Relaxed structures: SrO

Biaxial strain was applied to SrO in the (001) plane. Positive strain is tensile. The atoms and the rest of the lattice relaxed, so that the only stress is the imposed one.

SrO (Fm-3m), relaxed in PBEsol (Quantum ESPRESSO):
{"group": "Fm-3m", "cell": {"a": 5.123}, "sites": [["O", "4a", 0, 0, 0], ["Sr", "4b", 0, 0, 0.5]]}

SrO (Fm-3m), -1% biaxial strain in the (001) plane, relaxed in PBEsol (Quantum ESPRESSO):
{"group": "I4/mmm", "cell": {"a": 3.586, "c": 5.151}, "sites": [["O", "2a", 0, 0, 0], ["Sr", "2b", 0, 0, 0.5]]}

SrO (Fm-3m), -1% biaxial strain in the (001) plane, relaxed in PBE (GPAW):
{"group": "I4/mmm", "cell": {"a": 3.644, "c": 5.237}, "sites": [["O", "2a", 0, 0, 0], ["Sr", "2b", 0, 0, 0.5]]}

SrO (Fm-3m), -2% biaxial strain in the (001) plane, relaxed in PBEsol (Quantum ESPRESSO):
{"group": "I4/mmm", "cell": {"a": 3.55, "c": 5.181}, "sites": [["O", "2a", 0, 0, 0], ["Sr", "2b", 0, 0, 0.5]]}

SrO (Fm-3m), -2% biaxial strain in the (001) plane, relaxed in PBE (GPAW):
{"group": "I4/mmm", "cell": {"a": 3.607, "c": 5.27}, "sites": [["O", "2a", 0, 0, 0], ["Sr", "2b", 0, 0, 0.5]]}

SrO (Fm-3m), -3% biaxial strain in the (001) plane, relaxed in PBEsol (Quantum ESPRESSO):
{"group": "I4/mmm", "cell": {"a": 3.514, "c": 5.211}, "sites": [["O", "2a", 0, 0, 0], ["Sr", "2b", 0, 0, 0.5]]}

SrO (Fm-3m), -3% biaxial strain in the (001) plane, relaxed in PBE (GPAW):
{"group": "I4/mmm", "cell": {"a": 3.57, "c": 5.304}, "sites": [["O", "2a", 0, 0, 0], ["Sr", "2b", 0, 0, 0.5]]}

SrO (Fm-3m), -3% biaxial strain in the (001) plane, other dimensions held, relaxed in PBEsol (Quantum ESPRESSO):
{"group": "I4/mmm", "cell": {"a": 3.514, "c": 5.123}, "sites": [["O", "2a", 0, 0, 0], ["Sr", "2b", 0, 0, 0.5]]}

SrO (Fm-3m), -3% biaxial strain in the (001) plane, other dimensions held, relaxed in PBE (GPAW):
{"group": "I4/mmm", "cell": {"a": 3.57, "c": 5.206}, "sites": [["O", "2a", 0, 0, 0], ["Sr", "2b", 0, 0, 0.5]]}
